Computed properties of GaBiO4 (Cmmm)

GaBiO4 was modelled from InBiO4 (Cmmm) by replacing In by Ga.

Structure relaxed by r2SCAN in the program VASP. Also run on that structure: the hybrid HSE06 (VASP). Relaxed separately: PBEsol (VASP).

Computing times, on virtual CPUs of a shared Intel Xeon server
Method | k-points | One run
r2SCAN (VASP) | 6×6×8 | 1.7 min on 1 CPU
PBEsol (VASP) | 6×6×8 | 44 s on 1 CPU
HLE17 (VASP) | 6×6×8 | 2.6 min on 1 CPU
mBJ (VASP) | 6×6×8 | 2.5 min on 1 CPU
HSE06 (VASP) | 3×3×5 | 3.4 min on 2 CPUs
One run is the wall time to compute the 6-atom cell from scratch, at fixed geometry with those k-points, plus any analysis of its bands, orbitals and charges, which differs between methods.

Spin-orbit coupling is left out of the properties listed below, though the crystal holds Bi. The thermal expansion is from quasi-harmonic theory to first order, for the perfect crystal. Against 74 measured crystals, r2SCAN's mean coefficient was typically 10% off, and one time in ten 30% or more. PBEsol's was no worse, at 9% and 21%. The phonons were computed in supercells, with k-meshes of their own. The heat capacity is that of harmonic phonons and any free electrons at the static lattice, with the work of expansion. Against 65 measured crystals, the heat capacity in r2SCAN or PBEsol was typically 1.5% off, and one time in ten 5% or more.

Property | Method and value
Band gap (eV) | r2SCAN gives 0.00, HSE06 gives 0.77, PBEsol gives 0.00
Formation energy (eV/atom) | r2SCAN gives −1.379, PBEsol gives −1.303
Volume per atom (Å³) | r2SCAN gives 11.82, PBEsol gives 11.88
Mean linear thermal expansion coefficient at 300 K (10⁻⁶/K) | r2SCAN gives 5.04, PBEsol gives 5.38
Heat capacity at constant pressure at 300 K (J/(K·mol of atoms)) | r2SCAN gives 19.3, PBEsol gives 19.7

It has no band gap in r2SCAN.

At 0 K, r2SCAN finds no imaginary vibration at the zone centre.

The crystal is orthorhombic, Cmmm (No. 65), with a = 6.566 Å, b = 6.696 Å, c = 3.227 Å. Its sites are O 4g (0.316, 0, 0), 4j (0, 0.205, 1/2); Ga 2c (0, 1/2, 1/2); Bi 2a (0, 0, 0).